Relaxed structures: AuCu

In AuCu, every Cu atom was replaced by Pd or Pt. Each began in the structure of AuCu, and the atoms and the lattice relaxed within its symmetry.

AuCu (Pmmn), relaxed in r2SCAN (VASP) (doubtful: two programs disagree under PBEsol):
{"group": "Pmmn", "origin": 2, "cell": {"a": 2.814, "b": 3.454, "c": 6.042}, "sites": [["Au", "2a", 0.25, 0.25, 0.3439], ["Cu", "2a", 0.25, 0.25, 0.8979]]}

AuCu (Pmmn), relaxed in PBEsol (VASP) (doubtful: two programs disagree under PBEsol):
{"group": "Pmmn", "origin": 2, "cell": {"a": 2.796, "b": 3.463, "c": 5.913}, "sites": [["Au", "2a", 0.25, 0.25, 0.3469], ["Cu", "2a", 0.25, 0.25, 0.8956]]}

AuCu (Pmmn), relaxed in LDA (Quantum ESPRESSO):
{"group": "Pmmn", "origin": 2, "cell": {"a": 2.771, "b": 3.358, "c": 5.94}, "sites": [["Au", "2a", 0.25, 0.25, 0.3459], ["Cu", "2a", 0.25, 0.25, 0.8982]]}

AuCu (Pmmn), relaxed in vdW-DF3-opt2 (Quantum ESPRESSO):
{"group": "Pmmn", "origin": 2, "cell": {"a": 2.823, "b": 3.419, "c": 6.058}, "sites": [["Au", "2a", 0.25, 0.25, 0.3456], ["Cu", "2a", 0.25, 0.25, 0.8984]]}

AuCu (Pmmn), relaxed in LAK (VASP):
{"group": "Pmmn", "origin": 2, "cell": {"a": 2.9, "b": 3.503, "c": 6.242}, "sites": [["Au", "2a", 0.25, 0.25, 0.3391], ["Cu", "2a", 0.25, 0.25, 0.8988]]}

AuPd (Pmmn), relaxed in r2SCAN (VASP):
{"group": "Pmmn", "origin": 2, "cell": {"a": 2.865, "b": 4.008, "c": 5.659}, "sites": [["Au", "2a", 0.25, 0.25, 0.3678], ["Pd", "2a", 0.25, 0.25, 0.8766]]}

AuPd (Pmmn), relaxed in PBEsol (VASP):
{"group": "Pmmn", "origin": 2, "cell": {"a": 2.832, "b": 3.961, "c": 5.608}, "sites": [["Au", "2a", 0.25, 0.25, 0.3685], ["Pd", "2a", 0.25, 0.25, 0.8773]]}

AuPd (Pmmn), relaxed in LDA (Quantum ESPRESSO):
{"group": "Pmmn", "origin": 2, "cell": {"a": 2.807, "b": 3.928, "c": 5.563}, "sites": [["Au", "2a", 0.25, 0.25, 0.3688], ["Pd", "2a", 0.25, 0.25, 0.8773]]}

AuPd (Pmmn), relaxed in vdW-DF3-opt2 (Quantum ESPRESSO):
{"group": "Pmmn", "origin": 2, "cell": {"a": 2.86, "b": 3.998, "c": 5.656}, "sites": [["Au", "2a", 0.25, 0.25, 0.3684], ["Pd", "2a", 0.25, 0.25, 0.877]]}

AuPd (Pmmn), relaxed in LAK (VASP):
{"group": "Pmmn", "origin": 2, "cell": {"a": 2.958, "b": 4.131, "c": 5.805}, "sites": [["Au", "2a", 0.25, 0.25, 0.3664], ["Pd", "2a", 0.25, 0.25, 0.8748]]}

AuPt (Pmmn), relaxed in LDA (Quantum ESPRESSO):
{"group": "Pmmn", "origin": 2, "cell": {"a": 2.796, "b": 3.949, "c": 5.653}, "sites": [["Au", "2a", 0.25, 0.25, 0.3725], ["Pt", "2a", 0.25, 0.25, 0.882]]}

AuPt (Pmmn), relaxed in vdW-DF3-opt2 (Quantum ESPRESSO):
{"group": "Pmmn", "origin": 2, "cell": {"a": 2.838, "b": 4.023, "c": 5.721}, "sites": [["Au", "2a", 0.25, 0.25, 0.3724], ["Pt", "2a", 0.25, 0.25, 0.8823]]}

AuPd (Pmmn), held on the lattice of AuCu, relaxed in r2SCAN (VASP) (doubtful: two programs disagree under PBEsol):
{"group": "Pmmn", "origin": 2, "cell": {"a": 2.814, "b": 3.454, "c": 6.042}, "sites": [["Au", "2a", 0.25, 0.25, 0.367], ["Pd", "2a", 0.25, 0.25, 0.882]]}

AuPd (Pmmn), held on the lattice of AuCu, relaxed in PBEsol (VASP) (doubtful: two programs disagree under PBEsol):
{"group": "Pmmn", "origin": 2, "cell": {"a": 2.796, "b": 3.464, "c": 5.91}, "sites": [["Au", "2a", 0.25, 0.25, 0.3674], ["Pd", "2a", 0.25, 0.25, 0.8816]]}

AuPd (Pmmn), held on the lattice of AuCu, relaxed in LDA (Quantum ESPRESSO):
{"group": "Pmmn", "origin": 2, "cell": {"a": 2.771, "b": 3.358, "c": 5.94}, "sites": [["Au", "2a", 0.25, 0.25, 0.3677], ["Pd", "2a", 0.25, 0.25, 0.8818]]}

AuPd (Pmmn), held on the lattice of AuCu, relaxed in vdW-DF3-opt2 (Quantum ESPRESSO):
{"group": "Pmmn", "origin": 2, "cell": {"a": 2.823, "b": 3.419, "c": 6.059}, "sites": [["Au", "2a", 0.25, 0.25, 0.3675], ["Pd", "2a", 0.25, 0.25, 0.8819]]}
